Computed properties of NbMoCo6 (P4/mmm)

This crystal was modelled from TaMoCo6 (P4/mmm; itself made from TaCo3 by substitution) by replacing Ta by Nb.

Method
Structure relaxed by PBE in the program GPAW. Also run on that structure: TPSS (VASP) and RPBE (VASP). Relaxed separately: the machine-learned potential PET-OMat-S.

Computing times, on virtual CPUs of a shared server
Method | k-points | One run
PBE (GPAW) | 10×10×5 | 7.4 min on 8 CPUs
RPBE (VASP) | 10×10×5 | not given
TPSS (VASP) | 10×10×5 | not given
PET-OMat-S | n/a | under 1 s on 1 CPU
One run is the wall time to compute the 8-atom cell from scratch, at fixed geometry with those k-points, plus any analysis of its bands, orbitals and charges, which differs between methods.

The density of states is a broadened average over interpolated bands, and can be 20% or more from the value at the Fermi level itself. The spins were started parallel, and another order may lie lower.

Structure
The crystal is tetragonal, P4/mmm (No. 123), with a = 3.613 Å, c = 7.228 Å. Its sites are Co 1c (1/2, 1/2, 0), 4i (0, 1/2, 0.256), 1d (1/2, 1/2, 1/2); Mo 1b (0, 0, 1/2); Nb 1a (0, 0, 0).

Stability
At 0 K, PET-OMat-S finds no imaginary vibration in a supercell of 32 atoms.

Properties
Formation energy (eV/atom): PBE gives −0.102, PET-OMat-S gives −0.087
Spin moment per atom (μB): PBE gives 0.14, TPSS gives 0.26, RPBE gives 0.22
Volume per atom (Å³): PBE gives 11.79, PET-OMat-S gives 11.79
Bulk modulus (GPa): PET-OMat-S gives 215
Density of states at E_F (states/eV per atom): PBE gives 0.92, TPSS gives 0.67, RPBE gives 0.83

It has no band gap in PBE, and the states at the Fermi level are mainly Co d.